Computed properties of YNbO4 (I41md)

This crystal was derived from VNbO4 (I41md; itself made from VTaO4 by substitution) by replacing V by Y.

Method
The geometry is from PBE (VASP, 520 eV cutoff) under symmetry constraints. Values from the machine-learned potential PET-OMat-S follow a separate relaxation.

Computing times, on virtual CPUs of a shared server
Method | k-points | One run
PBE (VASP) | 7×7×7 | 3.4 min on 2 CPUs
MS2 (VASP) | 7×7×7 | 6.5 min on 4 CPUs
PET-OMat-S | n/a | under 1 s on 1 CPU
One run is the wall time to compute the 12-atom cell from scratch, at fixed geometry with those k-points, plus any analysis of its bands, orbitals and charges, which differs between methods.

Structure
data_YNbO4
_symmetry_space_group_name_H-M 'I41md'
_symmetry_Int_Tables_number 109
_cell_length_a 6.981
_cell_length_b 6.981
_cell_length_c 6.623
_cell_angle_alpha 90
_cell_angle_beta 90
_cell_angle_gamma 90
loop_
_atom_site_label
_atom_site_fract_x
_atom_site_fract_y
_atom_site_fract_z
O1 0.1868 0 0.4693
O2 0.1993 0 0.0243
Y1 0 0 0.752
Nb1 0 0 0.2607

Y has 6 O at 2.20 to 2.28 Å; Nb has 6 O at 1.90 to 2.10 Å.

Properties
Property | Method and value
Band gap (eV) | PBE gives 2.80
Formation energy (eV/atom) | PBE gives −3.099
Volume per atom (Å³) | PBE gives 13.45, PET-OMat-S gives 13.62
Harmonic-mean hole mass (m_e) | PBE gives 2.05

In PBE the gap is indirect; the valence edge is mainly O p; the conduction edge is mainly Nb d.

Experiment
A sample of this composition has been made, with a cell that fits C2/c (quoted by Mindat.org (n.d.)).

Stability
At 0 K, PET-OMat-S finds it unstable, with imaginary vibration at the zone centre (down to 89i cm⁻¹).